Orthorhombic BaLaAuS3 from first principles

BaLaAuS3 was built from BaLaAgS3 (Cmcm) by replacing Ag by Au.

Method
HSE06: hybrid DFT, gave the structure
r2SCAN: meta-GGA DFT, relaxed for itself
r2SCAN+SOC: meta-GGA DFT, at the HSE06 geometry
SevenNet-l3i5: machine-learned potential, relaxed for itself

Computing times, on virtual CPUs of a shared AMD EPYC server
Method | k-points | One run
HSE06 | 7×7×3 | 2.1 min on 8 CPUs
r2SCAN | 7×7×3 | 82 s on 1 CPU
r2SCAN+SOC | 7×7×3 | 2.2 min on 2 CPUs
DD-r2SCANH | 4×4×2 | 2.7 min on 2 CPUs
SevenNet-l3i5 | n/a | under 1 s on 1 CPU
One run is the wall time to compute the 12-atom cell from scratch, at fixed geometry with those k-points, plus any analysis of its bands, orbitals and charges, which differs between methods. One run of DD-r2SCANH leaves out the run for its permittivity.

The formation energy's elemental references include the S8 molecule.

Properties
Band gap (eV): HSE06 gives 2.53, r2SCAN gives 2.09, r2SCAN+SOC gives 2.03
Formation energy (eV/atom): HSE06 gives −1.821, r2SCAN gives −1.903, SevenNet-l3i5 gives −1.631
Volume per atom (Å³): HSE06 gives 26.01, r2SCAN gives 26.09, SevenNet-l3i5 gives 26.63
Harmonic-mean electron mass (m_e): r2SCAN gives 1.173
Harmonic-mean hole mass (m_e): r2SCAN gives 0.65
Highest TO phonon at Γ (cm⁻¹): r2SCAN gives 276, SevenNet-l3i5 gives 252

In HSE06 the gap is indirect.

Stability
At 0 K, PBEsol in a DFT program finds a vibration that is very soft or unstable.

Structure
data_BaLaAuS3
_symmetry_space_group_name_H-M 'Cmcm'
_symmetry_Int_Tables_number 63
_cell_length_a 4.214
_cell_length_b 13.766
_cell_length_c 10.762
_cell_angle_alpha 90
_cell_angle_beta 90
_cell_angle_gamma 90
loop_
_atom_site_label
_atom_site_fract_x
_atom_site_fract_y
_atom_site_fract_z
S1 0 0.0796 0.75
S2 0 0.6382 0.063
Au1 0 0.5313 0.25
Ba1 0 0.252 0.25
La1 0 0 0

Ba has 6 S at 3.13 to 3.31 Å.